Computed properties of HfTiIn4Al6 (I-42m)

HfTiIn4Al6 was built from HfGa2Al3 (P-4m2) by replacing 50% of the Hf by Ti in an ordered pattern, then replacing Ga by In.

How was it computed?
The geometry is from r2SCAN (our DFT code, 500 eV cutoff) under symmetry constraints. Values from the hybrid HSE06 (our DFT code), PBEsol (our DFT code) and the machine-learned potential PET-MAD-S 1.6 follow a separate relaxation.

Computing times, on virtual CPUs of a shared AMD EPYC server
Method | k-points | One run
r2SCAN (our DFT code) | 6×6×6 | 93 s on 1 CPU
r2SCAN (VASP) | 6×6×6 | not given
PBEsol (our DFT code) | 6×6×6 | 53 s on 1 CPU
v2-sregTM (VASP) | 6×6×6 | not given
r2SCAN+D3(BJ)-ATM (our DFT code) | 6×6×6 | 62 s on 1 CPU
HSE06 (our DFT code) | 6×6×6 | 2.8 min on 8 CPUs
PET-MAD-S 1.6 | n/a | under 1 s on 1 CPU
PBEsol+DMFT (w2dynamics) | 6×6×6 | not given
One run is the wall time to compute the 12-atom cell from scratch, at fixed geometry with those k-points, plus any analysis of its bands, orbitals and charges, which differs between methods. DMFT's k-points and times are for primitive cells, which can have fewer atoms, and one run covers its bands and all the iterations of its loop.

HSE06 tends to make a metal's bands too wide and its moments too large, so a GGA is often nearer to measurement. The density of states is a broadened average over interpolated bands, and can be 20% or more from the value at the Fermi level itself.

Where are the atoms?
The crystal is tetragonal, I-42m (No. 121), with a = 5.821 Å, c = 13.988 Å. Its sites are Al 4c (0, 1/2, 0), 8i (0.254, 0.254, 0.3609); In 8i (0.250, 0.250, 0.1621); Ti 2a (0, 0, 0); Hf 2b (0, 0, 1/2).

What is known of its stability?
At 0 K, PBEsol finds no imaginary vibration at the zone centre.

What does the calculation predict?
Property | r2SCAN | HSE06 | PBEsol | PET-MAD-S 1.6
Formation energy (eV/atom) | −0.123 | −0.113 | −0.107 | −0.145
Volume per atom (Å³) | 19.75 | 19.83 | 19.45 | 19.57
Bulk modulus (GPa) | n/a | n/a | n/a | 79
Density of states within 0.4 eV of E_F (states/eV per atom) | 0.46 | 0.40 | 0.49 | n/a
Highest phonon at Γ (cm⁻¹) | n/a | n/a | 298 | 306

It has no band gap in r2SCAN. It has none in HSE06 either. Dynamical mean-field theory (PBEsol+DMFT in w2dynamics; U = 3.7 eV and J = 0.57 eV on Ti d) describes the paramagnet at 600 K. Such results depend on U and J. The paramagnet is a Fermi liquid. It has a mass enhancement of 1.1 and no large unscreened d moment.